Relaxed structures: ScInAlN3

Films of ScInAlN3 with (010) faces were cut to different thicknesses. Each has the bulk's composition, and bare surfaces. Indices refer to the conventional cell of the ordered crystal (C2/c). The in-plane lattice was held at the bulk's, and all atoms relaxed.

The (010) surface of ScInAlN3 (C2/c), 4.7 Å film, relaxed in r2SCAN:
12
Lattice="5.3979 0.0082 0 -1.7994 5.1502 0 0 0 16.1927" pbc="T T F"
In 0.45 2.577 6.324
N 2.516 1.107 6.613
N 3.782 4.056 6.613
Al 4.048 0.006 6.881
Sc 1.349 0.002 8.095
N -0.45 1.288 8.096
Sc 3.149 2.581 8.098
N 1.349 3.867 8.096
Al 0.45 2.577 9.312
N 1.982 1.477 9.579
N -1.083 3.678 9.579
In 4.048 0.006 9.869

The (010) surface of ScInAlN3 (C2/c), 4.7 Å film, relaxed in PBEsol:
12
Lattice="5.3938 0 0 -1.8058 5.1399 0 0 0 16.1927" pbc="T T F"
In 0.446 2.57 6.329
N 2.51 1.101 6.621
N 3.775 4.039 6.621
Al 4.045 0 6.877
Sc 1.348 0 8.095
N -0.451 1.285 8.096
Sc 3.142 2.57 8.097
N 1.343 3.855 8.096
Al 0.446 2.57 9.315
N 1.981 1.469 9.571
N -1.09 3.671 9.571
In 4.045 0 9.864

The (010) surface of ScInAlN3 (C2/c), 9.3 Å film, relaxed in r2SCAN:
24
Lattice="5.3979 0.0082 0 -1.7994 5.1502 0 0 0 20.8476" pbc="T T F"
In 0.45 2.577 6.462
N 2.476 1.131 6.58
N 3.822 4.031 6.58
Al 4.048 0.006 6.837
Sc 1.349 0.002 7.932
Sc 3.149 2.581 7.949
N -0.444 1.28 8.013
N 1.344 3.874 8.013
In 4.048 0.006 9.699
N 2.155 1.45 9.702
N -1.256 3.704 9.702
Al 0.45 2.577 9.8
Al 3.149 2.581 11.047
In 1.349 0.002 11.148
N 4.854 1.454 11.145
N 1.443 3.709 11.145
N 2.255 1.284 12.835
N 4.043 3.879 12.835
Sc 4.048 0.006 12.915
Sc 0.45 2.577 12.898
Al 1.349 0.002 14.011
N -0.223 1.127 14.268
N 1.123 4.027 14.268
In 3.149 2.581 14.386

The (010) surface of ScInAlN3 (C2/c), 9.3 Å film, relaxed in PBEsol:
24
Lattice="5.3938 0 0 -1.8058 5.1399 0 0 0 20.8476" pbc="T T F"
In 0.446 2.57 6.469
N 2.486 1.115 6.61
N 3.799 4.025 6.61
Al 4.045 0 6.863
Sc 1.348 0 7.959
Sc 3.142 2.57 7.98
N -0.431 1.298 8.054
N 1.322 3.841 8.054
In 4.045 0 9.713
N 2.161 1.443 9.698
Al 0.446 2.57 9.747
N -1.27 3.697 9.698
In 1.348 0 11.135
N 4.858 1.443 11.15
Al 3.142 2.57 11.1
N 1.427 3.697 11.15
N 2.266 1.298 12.794
N 4.019 3.842 12.794
Sc 4.045 0 12.888
Sc 0.446 2.57 12.868
Al 1.348 0 13.985
N -0.211 1.115 14.238
N 1.102 4.025 14.238
In 3.142 2.57 14.379

The (010) surface of ScInAlN3 (C2/c), 14.0 Å film, relaxed in r2SCAN:
36
Lattice="5.3979 0.0082 0 -1.7994 5.1502 0 0 0 25.5025" pbc="T T F"
In 0.45 2.577 6.442
N 2.486 1.122 6.582
N 3.811 4.04 6.582
Al 4.048 0.006 6.831
Sc 1.349 0.002 7.95
N -0.434 1.294 8.025
Sc 3.149 2.581 7.965
N 1.333 3.86 8.025
In 4.048 0.006 9.675
N 2.156 1.448 9.682
Al 0.45 2.577 9.711
N -1.256 3.707 9.682
N 4.853 1.446 11.149
Al 3.149 2.581 11.093
N 1.444 3.717 11.149
In 1.349 0.002 11.188
Sc 0.45 2.577 12.736
Sc 4.048 0.006 12.766
N 2.249 1.292 12.751
N -1.35 3.863 12.751
In 3.149 2.581 14.314
Al 1.349 0.002 14.41
N -0.355 1.138 14.354
N 1.255 4.017 14.354
Al 4.048 0.006 15.792
N 2.342 1.136 15.82
In 0.45 2.577 15.828
N 3.955 4.027 15.82
Sc 1.349 0.002 17.538
N 4.932 1.289 17.477
N 1.365 3.873 17.477
Sc 3.149 2.581 17.552
Al 0.45 2.577 18.671
N 2.012 1.461 18.92
N -1.113 3.693 18.92
In 4.048 0.006 19.061

The (010) surface of ScInAlN3 (C2/c), 14.0 Å film, relaxed in PBEsol:
36
Lattice="5.3938 0 0 -1.8058 5.1399 0 0 0 25.5025" pbc="T T F"
In 0.446 2.57 6.459
N 2.49 1.109 6.617
N 3.795 4.031 6.617
Al 4.045 0 6.86
Sc 1.348 0 7.984
Sc 3.142 2.57 7.992
N -0.426 1.307 8.066
N 1.317 3.833 8.066
In 4.045 0 9.696
N 2.157 1.439 9.691
Al 0.446 2.57 9.692
N -1.266 3.701 9.691
Al 3.142 2.57 11.122
In 1.348 0 11.191
N 4.847 1.437 11.166
N 1.438 3.703 11.166
Sc 0.446 2.57 12.734
Sc 4.045 0 12.768
N 2.245 1.285 12.751
N -1.354 3.855 12.751
N -0.356 1.133 14.336
In 3.142 2.57 14.312
N 1.247 4.007 14.336
Al 1.348 0 14.381
Al 4.045 0 15.81
N 2.334 1.131 15.812
In 0.446 2.57 15.806
N 3.951 4.009 15.812
N 4.917 1.263 17.436
N 1.368 3.876 17.436
Sc 1.348 0 17.511
Sc 3.142 2.57 17.519
Al 0.446 2.57 18.643
N 2.001 1.461 18.885
N -1.11 3.679 18.885
In 4.045 0 19.044
